Monoclinic CrMnAlSb from first principles

The starting structure is that of MnSi (P2_13), with Si replaced by equal parts of Al and Sb and half of the Mn replaced by Cr in one ordered arrangement.

How was it computed?
We optimised the atoms and lattice with plane-wave PBE, keeping the symmetry. We then ran r2SCAN+rVV10 on the result. For comparison we relaxed it with the machine-learned potential PET-OMat-S.

Computing times, on virtual CPUs of a shared Intel Xeon (Granite Rapids) server
Method | k-points | One run
PBE | 7×7×7 | 49 s on 16 CPUs
r2SCAN+rVV10 | 7×7×7 | 2.8 min on 4 CPUs
PET-OMat-S | n/a | under 1 s on 1 CPU
One run is the wall time to compute the 8-atom cell from scratch, at fixed geometry with those k-points, plus any analysis of its bands, orbitals and charges, which differs between methods.

The density of states is a broadened average over interpolated bands, and can be 20% or more from the value at the Fermi level itself. The formation energy's elemental references include antiferromagnetic fcc Mn. The spins were started parallel, and another order may lie lower.

What does the calculation predict?
Formation energy (eV/atom): PBE gives 0.103, PET-OMat-S gives 0.075
Spin moment per atom (μB): PBE gives 0.77, r2SCAN+rVV10 gives 1.26
Volume per atom (Å³): PBE gives 15.30, PET-OMat-S gives 15.71
Bulk modulus (GPa): PET-OMat-S gives 115
Density of states at E_F (states/eV per atom): PBE gives 0.72, r2SCAN+rVV10 gives 0.55

It has no band gap in PBE, and the states at the Fermi level are mainly Cr d and Mn d.

What is known of its stability?
At 0 K, PET-OMat-S finds no imaginary vibration in a supercell of 64 atoms. In PBE it is unstable against its elements.

Where are the atoms?
The crystal is monoclinic (P21). Its primitive cell in extended XYZ format, in Å:
8
Lattice="4.9749 0 -0.0488 0 4.9639 0 -0.0488 0 4.9575" pbc="T T T"
Al 4.251 0.776 2.004
Al 0.675 3.258 2.904
Cr 1.825 0.687 2.958
Cr 3.101 3.169 1.951
Mn 0.721 4.269 0.606
Mn 4.205 1.787 4.303
Sb 3.291 4.196 4.449
Sb 1.636 1.714 0.459